Crystal record: ZrMoCr4 (P-3m1)

The starting structure is that of TiTaFe4 (P-3m1), with Fe replaced by Cr, Ta replaced by Mo, and Ti replaced by Zr.

VASP relaxed the atoms and the lattice in PBE, with PBE PAW potentials (Cr_pv, Zr_sv, Mo_pv), a 520 eV cutoff, Gaussian smearing of 0.1 eV and 6×6×3 k-points along the computed cell's own vectors. The spins are collinear and spin–orbit coupling is left out, so no moment has an orbital part. An atom's moment is the part within a sphere round it, so the atoms' moments needn't add up to the cell's.

Computing times, on virtual CPUs of a shared Intel Xeon server
Method | k-points | Work | Runs | Total CPU time
PBE (VASP) | 6×6×3 | 1 cell of 12 atoms, relaxed | 6 | 7.6 h
A total includes any relaxation, mostly from another method's geometry, and further runs for band edges, spin states, other properties or references, whose cells and meshes can differ.

The PBE formation energy is against the pure elements, each relaxed by the same method, and has no fitted corrections. In a test on known compounds, such values lay typically 0.05 eV per atom from measured enthalpies, and over 0.18 in one case of ten.

The crystal is trigonal, P-3m1 (No. 164), with a = 4.934 Å, c = 8.035 Å. These and the sites are of the conventional cell, and the computed one has 12 atoms.

Element | Site | Position | Spin moment in PBE (μB)
Cr | 1b | 0, 0, 1/2 | 0.00
Cr | 1a | 0, 0, 0 | 0.00
Cr | 6i | 0.3378, 0.1689, 0.2605 | 0.00
Zr | 2d | 1/3, 2/3, 0.0652 | 0.00
Mo | 2d | 1/3, 2/3, 0.4444 | 0.00

Property | Method and value
Net spin moment of the 12-atom cell | PBE gives 0.00 μB
Formation energy | PBE gives 0.064 eV/atom
Volume | PBE gives 14.12 Å³ per atom

In PBE the state given has no atom with a moment of 0.1 μB or more, and no gap or one of under 0.1 eV. Its spins started with sizes of 3 μB on Cr. The crystal was first relaxed from a start with parallel spins, and two other patterns of signs were then tried at that geometry. Both ended with much the same moments as the first. An order that wasn't tried may lie lower. The relaxation kept the symmetry of the atoms and their starting spins. Any distortions of under 0.02 Å were then averaged out.

As the formation energy is positive, the crystal is unstable against its elements in this method.